Relaxed structures: FeNi2ZnN

In FeNi2ZnN, every Zn atom was replaced by Mg or Hg. Each began in the structure of FeNi2ZnN, and the atoms and the lattice relaxed within its symmetry.

FeNi2ZnN (P4/mmm), spin-polarized, relaxed in PBEsol (our DFT code) (doubtful: two programs disagree under PBEsol):
{"group": "P4/mmm", "cell": {"a": 3.736, "c": 3.655}, "sites": [["Fe", "1a", 0, 0, 0], ["N", "1b", 0, 0, 0.5], ["Ni", "2e", 0, 0.5, 0.5], ["Zn", "1c", 0.5, 0.5, 0]]}

FeNi2ZnN (P4/mmm), spin-polarized, relaxed in OFR2 (VASP):
{"group": "P4/mmm", "cell": {"a": 3.733, "c": 3.747}, "sites": [["Fe", "1a", 0, 0, 0], ["N", "1b", 0, 0, 0.5], ["Ni", "2e", 0, 0.5, 0.5], ["Zn", "1c", 0.5, 0.5, 0]]}

FeNi2ZnN (P4/mmm), spin-polarized, relaxed in HSE06 (our DFT code) (doubtful: the cells may be in different spin or electronic states, so their differences needn't come from the stated change):
{"group": "P4/mmm", "cell": {"a": 3.784, "c": 3.822}, "sites": [["Fe", "1a", 0, 0, 0], ["N", "1b", 0, 0, 0.5], ["Ni", "2e", 0, 0.5, 0.5], ["Zn", "1c", 0.5, 0.5, 0]]}

FeNi2ZnN (P4/mmm), spin-polarized, relaxed in LDA (SIESTA):
{"group": "P4/mmm", "cell": {"a": 3.711, "c": 3.622}, "sites": [["Fe", "1a", 0, 0, 0], ["N", "1b", 0, 0, 0.5], ["Ni", "2e", 0, 0.5, 0.5], ["Zn", "1c", 0.5, 0.5, 0]]}

FeNi2MgN (P4/mmm), spin-polarized, relaxed in PBEsol (our DFT code):
{"group": "P4/mmm", "cell": {"a": 3.805, "c": 3.669}, "sites": [["Fe", "1a", 0, 0, 0], ["Mg", "1c", 0.5, 0.5, 0], ["N", "1b", 0, 0, 0.5], ["Ni", "2e", 0, 0.5, 0.5]]}

FeNi2MgN (P4/mmm), spin-polarized, relaxed in HSE06 (our DFT code):
{"group": "P4/mmm", "cell": {"a": 3.885, "c": 3.773}, "sites": [["Fe", "1a", 0, 0, 0], ["Mg", "1c", 0.5, 0.5, 0], ["N", "1b", 0, 0, 0.5], ["Ni", "2e", 0, 0.5, 0.5]]}

FeNi2MgN (P4/mmm), spin-polarized, relaxed in LDA (SIESTA):
{"group": "P4/mmm", "cell": {"a": 3.78, "c": 3.63}, "sites": [["Fe", "1a", 0, 0, 0], ["Mg", "1c", 0.5, 0.5, 0], ["N", "1b", 0, 0, 0.5], ["Ni", "2e", 0, 0.5, 0.5]]}

FeNi2HgN (P4/mmm), spin-polarized, relaxed in PBEsol (our DFT code):
{"group": "P4/mmm", "cell": {"a": 3.862, "c": 3.771}, "sites": [["Fe", "1a", 0, 0, 0], ["Hg", "1c", 0.5, 0.5, 0], ["N", "1b", 0, 0, 0.5], ["Ni", "2e", 0, 0.5, 0.5]]}

FeNi2HgN (P4/mmm), spin-polarized, relaxed in OFR2 (VASP):
{"group": "P4/mmm", "cell": {"a": 3.901, "c": 3.777}, "sites": [["Fe", "1a", 0, 0, 0], ["Hg", "1c", 0.5, 0.5, 0], ["N", "1b", 0, 0, 0.5], ["Ni", "2e", 0, 0.5, 0.5]]}

FeNi2HgN (P4/mmm), spin-polarized, relaxed in LDA (SIESTA):
{"group": "P4/mmm", "cell": {"a": 3.831, "c": 3.732}, "sites": [["Fe", "1a", 0, 0, 0], ["Hg", "1c", 0.5, 0.5, 0], ["N", "1b", 0, 0, 0.5], ["Ni", "2e", 0, 0.5, 0.5]]}

FeNi2HgN (P4/mmm), held on the lattice of FeNi2ZnN, spin-polarized, relaxed in r2SCAN (our DFT code):
{"group": "P4/mmm", "cell": {"a": 3.787, "c": 3.714}, "sites": [["Fe", "1a", 0, 0, 0], ["Hg", "1c", 0.5, 0.5, 0], ["N", "1b", 0, 0, 0.5], ["Ni", "2e", 0, 0.5, 0.5]]}

FeNi2HgN (P4/mmm), held on the lattice of FeNi2ZnN, spin-polarized, relaxed in PBEsol (our DFT code):
{"group": "P4/mmm", "cell": {"a": 3.736, "c": 3.655}, "sites": [["Fe", "1a", 0, 0, 0], ["Hg", "1c", 0.5, 0.5, 0], ["N", "1b", 0, 0, 0.5], ["Ni", "2e", 0, 0.5, 0.5]]}

FeNi2HgN (P4/mmm), held on the lattice of FeNi2ZnN, spin-polarized, relaxed in OFR2 (VASP) (doubtful: a control may not isolate what it is meant to, or may not be quite as described):
{"group": "P4/mmm", "cell": {"a": 3.767, "c": 3.7}, "sites": [["Fe", "1a", 0, 0, 0], ["Hg", "1c", 0.5, 0.5, 0], ["N", "1b", 0, 0, 0.5], ["Ni", "2e", 0, 0.5, 0.5]]}

FeNi2HgN (P4/mmm), held on the lattice of FeNi2ZnN, spin-polarized, relaxed in LDA (SIESTA):
{"group": "P4/mmm", "cell": {"a": 3.711, "c": 3.622}, "sites": [["Fe", "1a", 0, 0, 0], ["Hg", "1c", 0.5, 0.5, 0], ["N", "1b", 0, 0, 0.5], ["Ni", "2e", 0, 0.5, 0.5]]}
